Relaxed structures: KMgLuH6

In KMgLuH6, every Mg atom was replaced by Ca, Zn or Cd. Each began in the structure of KMgLuH6, and the atoms and the lattice relaxed within its symmetry.

KCdLuH6 (P3m1), held on the lattice of KMgLuH6, relaxed in PBEsol:
{"group": "P3m1", "cell": {"a": 5.269, "c": 3.741}, "sites": [["Cd", "1a", 0, 0, 0.9846], ["H", "3d", 0.1971, 0.3942, 0.2565], ["H", "3d", 0.3561, 0.1781, 0.7431], ["K", "1c", "2/3", "1/3", 0.2585], ["Lu", "1b", "1/3", "2/3", 0.7581]]}
